Relaxed structures: Ba2Pt3CuSn4

A uniaxial stress strained Ba2Pt3CuSn4 along [001]. Positive strain is tensile. The atoms and the rest of the lattice relaxed, so that the only stress is the imposed one.

Ba2Pt3CuSn4 (P-4m2), +1.5% uniaxial strain along [001], relaxed in r2SCAN:
{"group": "P-4m2", "cell": {"a": 4.726, "c": 10.835}, "sites": [["Ba", "2g", 0, 0.5, 0.2455], ["Cu", "1b", 0.5, 0.5, 0], ["Pt", "1a", 0, 0, 0], ["Pt", "2g", 0, 0.5, 0.6257], ["Sn", "1c", 0.5, 0.5, 0.5], ["Sn", "1d", 0, 0, 0.5], ["Sn", "2g", 0, 0.5, 0.8799]]}

Ba2Pt3CuSn4 (P-4m2), +1.5% uniaxial strain along [001], relaxed in PBEsol:
{"group": "P-4m2", "cell": {"a": 4.684, "c": 10.738}, "sites": [["Ba", "2g", 0, 0.5, 0.2453], ["Cu", "1b", 0.5, 0.5, 0], ["Pt", "1a", 0, 0, 0], ["Pt", "2g", 0, 0.5, 0.6274], ["Sn", "1c", 0.5, 0.5, 0.5], ["Sn", "1d", 0, 0, 0.5], ["Sn", "2g", 0, 0.5, 0.8794]]}

Ba2Pt3CuSn4 (P-4m2), +1.5% uniaxial strain along [001], relaxed in HSE06:
{"group": "P-4m2", "cell": {"a": 4.724, "c": 10.814}, "sites": [["Ba", "2g", 0, 0.5, 0.2467], ["Cu", "1b", 0.5, 0.5, 0], ["Pt", "1a", 0, 0, 0], ["Pt", "2g", 0, 0.5, 0.6253], ["Sn", "1c", 0.5, 0.5, 0.5], ["Sn", "1d", 0, 0, 0.5], ["Sn", "2g", 0, 0.5, 0.8796]]}

Ba2Pt3CuSn4 (P-4m2), +3% uniaxial strain along [001], relaxed in r2SCAN:
{"group": "P-4m2", "cell": {"a": 4.703, "c": 10.996}, "sites": [["Ba", "2g", 0, 0.5, 0.246], ["Cu", "1b", 0.5, 0.5, 0], ["Pt", "1a", 0, 0, 0], ["Pt", "2g", 0, 0.5, 0.6264], ["Sn", "1c", 0.5, 0.5, 0.5], ["Sn", "1d", 0, 0, 0.5], ["Sn", "2g", 0, 0.5, 0.8797]]}

Ba2Pt3CuSn4 (P-4m2), +3% uniaxial strain along [001], relaxed in PBEsol:
{"group": "P-4m2", "cell": {"a": 4.659, "c": 10.896}, "sites": [["Ba", "2g", 0, 0.5, 0.2459], ["Cu", "1b", 0.5, 0.5, 0], ["Pt", "1a", 0, 0, 0], ["Pt", "2g", 0, 0.5, 0.6285], ["Sn", "1c", 0.5, 0.5, 0.5], ["Sn", "1d", 0, 0, 0.5], ["Sn", "2g", 0, 0.5, 0.8788]]}

Ba2Pt3CuSn4 (P-4m2), +3% uniaxial strain along [001], relaxed in HSE06:
{"group": "P-4m2", "cell": {"a": 4.701, "c": 10.974}, "sites": [["Ba", "2g", 0, 0.5, 0.2473], ["Cu", "1b", 0.5, 0.5, 0], ["Pt", "1a", 0, 0, 0], ["Pt", "2g", 0, 0.5, 0.6259], ["Sn", "1c", 0.5, 0.5, 0.5], ["Sn", "1d", 0, 0, 0.5], ["Sn", "2g", 0, 0.5, 0.8795]]}

Ba2Pt3CuSn4 (P-4m2), +4.5% uniaxial strain along [001], relaxed in r2SCAN:
{"group": "P-4m2", "cell": {"a": 4.678, "c": 11.156}, "sites": [["Ba", "2g", 0, 0.5, 0.2466], ["Cu", "1b", 0.5, 0.5, 0], ["Pt", "1a", 0, 0, 0], ["Pt", "2g", 0, 0.5, 0.627], ["Sn", "1c", 0.5, 0.5, 0.5], ["Sn", "1d", 0, 0, 0.5], ["Sn", "2g", 0, 0.5, 0.8793]]}

Ba2Pt3CuSn4 (P-4m2), +4.5% uniaxial strain along [001], relaxed in PBEsol:
{"group": "P-4m2", "cell": {"a": 4.631, "c": 11.055}, "sites": [["Ba", "2g", 0, 0.5, 0.2465], ["Cu", "1b", 0.5, 0.5, 0], ["Pt", "1a", 0, 0, 0], ["Pt", "2g", 0, 0.5, 0.6295], ["Sn", "1c", 0.5, 0.5, 0.5], ["Sn", "1d", 0, 0, 0.5], ["Sn", "2g", 0, 0.5, 0.8779]]}

Ba2Pt3CuSn4 (P-4m2), +4.5% uniaxial strain along [001], relaxed in HSE06:
{"group": "P-4m2", "cell": {"a": 4.679, "c": 11.134}, "sites": [["Ba", "2g", 0, 0.5, 0.2479], ["Cu", "1b", 0.5, 0.5, 0], ["Pt", "1a", 0, 0, 0], ["Pt", "2g", 0, 0.5, 0.6263], ["Sn", "1c", 0.5, 0.5, 0.5], ["Sn", "1d", 0, 0, 0.5], ["Sn", "2g", 0, 0.5, 0.8793]]}

Ba2Pt3CuSn4 (P-4m2), +4.5% uniaxial strain along [001], other dimensions held, relaxed in r2SCAN:
{"group": "P-4m2", "cell": {"a": 4.751, "c": 11.156}, "sites": [["Ba", "2g", 0, 0.5, 0.2464], ["Cu", "1b", 0.5, 0.5, 0], ["Pt", "1a", 0, 0, 0], ["Pt", "2g", 0, 0.5, 0.6243], ["Sn", "1c", 0.5, 0.5, 0.5], ["Sn", "1d", 0, 0, 0.5], ["Sn", "2g", 0, 0.5, 0.8808]]}

Ba2Pt3CuSn4 (P-4m2), +4.5% uniaxial strain along [001], other dimensions held, relaxed in PBEsol:
{"group": "P-4m2", "cell": {"a": 4.71, "c": 11.055}, "sites": [["Ba", "2g", 0, 0.5, 0.246], ["Cu", "1b", 0.5, 0.5, 0], ["Pt", "1a", 0, 0, 0], ["Pt", "2g", 0, 0.5, 0.6271], ["Sn", "1c", 0.5, 0.5, 0.5], ["Sn", "1d", 0, 0, 0.5], ["Sn", "2g", 0, 0.5, 0.8794]]}

Ba2Pt3CuSn4 (P-4m2), +4.5% uniaxial strain along [001], other dimensions held, relaxed in HSE06:
{"group": "P-4m2", "cell": {"a": 4.747, "c": 11.134}, "sites": [["Ba", "2g", 0, 0.5, 0.2478], ["Cu", "1b", 0.5, 0.5, 0], ["Pt", "1a", 0, 0, 0], ["Pt", "2g", 0, 0.5, 0.6237], ["Sn", "1c", 0.5, 0.5, 0.5], ["Sn", "1d", 0, 0, 0.5], ["Sn", "2g", 0, 0.5, 0.8806]]}
